Tetragonal Pt2CuAl4 from first principles

Pt2CuAl4 was modelled from Co2CuAl4 (I4/mmm; itself made from Al by substitution) by replacing Co by Pt.

Method
We optimised the atoms and lattice with plane-wave r2SCAN in our DFT code, keeping the symmetry. For comparison we relaxed it with the hybrid HSE06 (our DFT code), PBEsol (our DFT code) and the machine-learned potential PET-OMat-S.

Computing times, on virtual CPUs of a shared AMD EPYC server
Method | k-points | One run
r2SCAN (our DFT code) | 13×13×13 | 95 s on 1 CPU
PBEsol (our DFT code) | 13×13×13 | 69 s on 1 CPU
OFR2 (VASP) | 13×13×13 | not given
r2SCAN+rVV10 (our DFT code) | 13×13×13 | 55 s on 1 CPU
HSE06 (our DFT code) | 11×11×11 | 38 s on 16 CPUs
PET-OMat-S | n/a | under 1 s on 1 CPU
One run is the wall time to compute the 7-atom cell from scratch, at fixed geometry with those k-points, plus any analysis of its bands, orbitals and charges, which differs between methods.

HSE06 tends to make a metal's bands too wide and its moments too large, so a GGA is often nearer to measurement. The density of states is a broadened average over interpolated bands, and can be 20% or more from the value at the Fermi level itself.

Properties
Property | r2SCAN | HSE06 | PBEsol | PET-OMat-S
Formation energy (eV/atom) | −0.412 | −0.480 | −0.385 | −0.388
Volume per atom (Å³) | 14.91 | 15.04 | 14.89 | 15.15
Bulk modulus (GPa) | 134 | n/a | 129 | 115
Density of states at E_F (states/eV per atom) | 0.30 | 0.23 | 0.31 | n/a
Shear modulus (GPa) | 66 | n/a | 61 | 38
Debye temperature from elasticity (K) | 367 | n/a | 352 | 280
Highest phonon at Γ (cm⁻¹) | n/a | n/a | 339 | 317

It has no band gap in r2SCAN. It has none in HSE06 either.

Stability
At 0 K, PBEsol finds no imaginary vibration at the zone centre.

Structure
Tetragonal, I4/mmm (No. 139), with a = 2.836 Å, c = 25.966 Å
Al 4e (0, 0, 0.2092), 4e (0, 0, 0.3698)
Pt 4e (0, 0, 0.0685)
Cu 2b (0, 0, 1/2)